Relaxed structures: TiNbRu4Al2

In TiNbRu4Al2, every Ru atom was replaced by Co, Ni, Cu or Pt. Each began in the structure of TiNbRu4Al2, and the atoms and the lattice relaxed within its symmetry.

TiNbNi4Al2 (P4/mmm), held on the lattice of TiNbRu4Al2, relaxed in PBE (GPAW):
{"group": "P4/mmm", "cell": {"a": 4.34, "c": 6.139}, "sites": [["Al", "1b", 0, 0, 0.5], ["Al", "1c", 0.5, 0.5, 0], ["Nb", "1a", 0, 0, 0], ["Ni", "4i", 0, 0.5, 0.2483], ["Ti", "1d", 0.5, 0.5, 0.5]]}
